Cubic MgTiIrGa from first principles

The starting structure is a calculated one from the Open Quantum Materials Database.

Method
Structure relaxed by PBEsol in the program Quantum ESPRESSO. Also run on that structure: the hybrid HSE06 (VASP). Relaxed separately: the machine-learned potential SevenNet-l3i5 and r2SCAN (VASP).

Computing times, on virtual CPUs of a shared Intel Xeon server
Method | k-points | One run
PBEsol (Quantum ESPRESSO) | 9×9×9 | 2.2 min on 1 CPU
r2SCAN (VASP) | 9×9×9 | not given
TM (VASP) | 9×9×9 | not given
HSE06 (VASP) | 5×5×5 | not given
HSE03 (VASP) | 5×5×5 | not given
RPA@r2SCAN (VASP) | n/a | not given
SevenNet-l3i5 | n/a | under 1 s on 1 CPU
PBEsol+DMFT (w2dynamics) | 16×16×16 | not given
One run is the wall time to compute the 4-atom cell from scratch, at fixed geometry with those k-points, plus any analysis of its bands, orbitals and charges, which differs between methods. The RPA's time for a cell covers about twenty starts of its program, on the primitive cell and several k-meshes, which count as one run. DMFT's k-points and times are for primitive cells, which can have fewer atoms, and one run covers its bands and all the iterations of its loop.

Spin-orbit coupling is left out of the properties listed below, though the crystal holds Ir.

Properties
Property | Method and value
Band gap (eV) | PBEsol gives 1.01, HSE06 gives 1.69, r2SCAN gives 1.26
Formation energy (eV/atom) | PBEsol gives −0.568, SevenNet-l3i5 gives −0.483, r2SCAN gives −0.657
Volume per atom (Å³) | PBEsol gives 14.72, SevenNet-l3i5 gives 14.99, r2SCAN gives 14.92
Bulk modulus (GPa) | r2SCAN gives 162
Harmonic-mean hole mass (m_e) | r2SCAN gives 0.68
Shear modulus (GPa) | r2SCAN gives 64
Highest TO phonon at Γ (cm⁻¹) | PBEsol gives 341, SevenNet-l3i5 gives 249, r2SCAN gives 341

In PBEsol the gap is indirect; the valence edge is mainly Ti d and Ir d; the conduction edge is mainly Ti d. Dynamical mean-field theory (PBEsol+DMFT in w2dynamics; U = 3.7 eV and J = 0.57 eV on Ti d) describes the paramagnet at 600 K. Such results depend on U and J, and a gap is typically 0.6 eV off. The paramagnet is an insulator, whose states are 51% Ti d just below the gap and 70% just above. It has a gap of about 1.0 eV and no large unscreened d moment.

Stability
At 0 K, PBEsol finds no imaginary vibration at the zone centre, though SevenNet-l3i5 finds it unstable against strain. The RPA's numerical error is about 5 meV per atom in a crystal with a clear gap and 15 in one without, or at times three times that, so it doesn't resolve smaller differences. In RPA@r2SCAN (VASP), at the PBEsol geometry and so with some strain energy, this crystal's formation energy from the elements is −0.587 eV/atom.

Structure
The crystal is cubic (F-43m). Its primitive cell in extended XYZ format, in Å:
4
Lattice="0 3.0879 3.0879 3.0879 0 3.0879 3.0879 3.0879 0" pbc="T T T"
Mg 0 0 0
Ti 4.632 4.632 4.632
Ga 1.544 1.544 1.544
Ir 3.088 3.088 3.088